Crystal record: ScAl5N6 (R3)

This crystal was built from InAl5N6 (R3; itself made from AlN by substitution) by replacing In by Sc.

Structure relaxed by LDA in the program VASP. Relaxed separately: the machine-learned potential PET-OMat-S.

Computing times, on virtual CPUs of a shared server
Method | k-points | One run
LDA (VASP) | 6×6×6 | 2.2 min on 1 CPU
PET-OMat-S | n/a | under 1 s on 1 CPU
One run is the wall time to compute the 12-atom cell from scratch, at fixed geometry with those k-points, plus any analysis of its bands, orbitals and charges, which differs between methods.

In LDA, the conduction edge lies off the points of symmetry and was only roughly located, which at times puts the electron mass 10% or more off.

The crystal is trigonal (R3). Its primitive cell in fractional coordinates:
a, b, c = 5.864, 5.864, 5.864 Å; α, β, γ = 55.96°, 55.96°, 55.96°
N 0.2924 0.2924 0.2924
N 0.7902 0.4309 0.1589
N 0.9628 0.9628 0.9628
N 0.4309 0.1589 0.7902
N 0.6357 0.6357 0.6357
N 0.1589 0.7902 0.4309
Al 0.1648 0.1648 0.1648
Al 0.0103 0.6636 0.3239
Al 0.6636 0.3239 0.0103
Al 0.5035 0.5035 0.5035
Al 0.3239 0.0103 0.6636
Sc 0.8231 0.8231 0.8231

Sc has 4 N at 2.05 to 2.07 Å; Al has 4 N at 1.86 to 1.95 Å.

Property | LDA | PET-OMat-S
Band gap (eV) | 3.74 | n/a
Formation energy (eV/atom) | −1.744 | −1.466
Volume per atom (Å³) | 10.77 | 11.20
Bulk modulus (GPa) | n/a | 176
Harmonic-mean electron mass (m_e) | 0.802 | n/a

In LDA the gap is indirect; the valence edge is mainly N p; the conduction edge is mainly Sc d.

At 0 K, PET-OMat-S finds no imaginary vibration at the zone centre.